Crystal record: MgHf4Co5 (P4/mmm)

MgHf4Co5 was built from MgTi4Co5 (P4/mmm) by replacing Ti by V, then replacing V by Hf.

VASP relaxed the cell in r2SCAN, with PBE PAW potentials (Mg, Co, Hf_pv), a 500 eV cutoff, Gaussian smearing of 0.1 eV. A copy was also relaxed with PBEsol (VASP) and the machine-learned potential MACE-MPA-0.

Computing times, on virtual CPUs of a shared Intel Xeon server
Method | k-points | One run
r2SCAN (VASP) | 10×10×2 | 4.7 min on 8 CPUs
PBEsol (VASP) | 10×10×2 | 91 s on 6 CPUs
MS0 (VASP) | 10×10×2 | 14 min on 4 CPUs
LAK (VASP) | 10×10×2 | 11 min on 4 CPUs
MACE-MPA-0 | n/a | under 1 s on 1 CPU
One run is the wall time to compute the 10-atom cell from scratch, at fixed geometry with those k-points, plus any analysis of its bands, orbitals and charges, which differs between methods.

The properties listed below are for a state with no moment on Co. Optical values are for the mean permittivity over polarisations, from direct transitions, broadened by 0.1 eV or more, and lack excitons, local fields and phonons. They have a k-mesh of their own (16×16×4), which can leave them a few per cent off. Free electrons have Gaussian fillings of 0.2 eV here, and an assumed damping of 0.1 eV. In tests on known metals, the reflectance of orange or red light was typically 5 points off, but up to 30 in coloured ones such as copper and gold. In tests on known crystals, the index and extinction at 193 nm were typically 0.1 off, and at times 0.6.

The crystal is tetragonal (P4/mmm). Its primitive cell in extended XYZ format, in Å:
10
Lattice="3.1147 0 0 0 3.1147 0 0 0 15.4394" pbc="T T T"
Mg 0 0 0
Hf 0 0 2.996
Hf 0 0 12.444
Hf 0 0 6.152
Hf 0 0 9.288
Co 1.557 1.557 7.72
Co 1.557 1.557 1.633
Co 1.557 1.557 13.806
Co 1.557 1.557 4.624
Co 1.557 1.557 10.815

Property | r2SCAN | PBEsol | MACE-MPA-0
Formation energy (eV/atom) | −0.222 | −0.337 | −0.342
Volume per atom (Å³) | 14.98 | 14.74 | 15.48
Reflectance at 589 nm (%) | 45.2 | 52.3 | n/a
Refractive index at 589 nm | 3.32 | 3.40 | n/a
Extinction coefficient at 193 nm | 2.65 | 2.67 | n/a
Bulk modulus (GPa) | n/a | n/a | 124

It has no band gap in r2SCAN, and the states at the Fermi level are mainly Co d. In GPAW, PBEsol gives a refractive index at 589 nm of 3.04 (while in VASP it gives 3.40) and an extinction coefficient at 193 nm of 2.42 (while in VASP it gives 2.67).

At 0 K, MACE-MPA-0 finds no imaginary vibration in a supercell of 40 atoms.